Relaxed structures: Al

Films of Al with (0001) faces were cut to different thicknesses. Each has the bulk's composition, and bare surfaces. The in-plane lattice was held at the bulk's, and all atoms relaxed.

The (0001) surface of Al (P63/mmc), 4.7 Å film, relaxed in PBEsol (VASP):
2
Lattice="2.8339 0 0 -1.4169 2.4542 0 0 0 15.3358" pbc="T T F"
Al 0 0 6.477
Al 1.417 0.818 8.859

The (0001) surface of Al (P63/mmc), 7.0 Å film, relaxed in PBEsol (VASP):
3
Lattice="2.8339 0 0 -1.4169 2.4542 0 0 0 17.6717" pbc="T T F"
Al 0 0 6.515
Al 1.417 0.818 8.836
Al 0 0 11.157

The (0001) surface of Al (P63/mmc), 11.7 Å film, relaxed in PBEsol (VASP):
5
Lattice="2.8339 0 0 -1.4169 2.4542 0 0 0 22.3434" pbc="T T F"
Al 0 0 6.442
Al 1.417 0.818 8.808
Al 0 0 11.172
Al 0 1.636 13.536
Al 0 0 15.901

The (0001) surface of Al (P63/mmc), 16.4 Å film, relaxed in PBEsol (VASP):
7
Lattice="2.8339 0 0 -1.4169 2.4542 0 0 0 27.0151" pbc="T T F"
Al 0 0 6.431
Al 1.417 0.818 8.816
Al 0 0 11.158
Al 0 1.636 13.508
Al 0 0 15.857
Al 1.417 0.818 18.199
Al 0 0 20.584
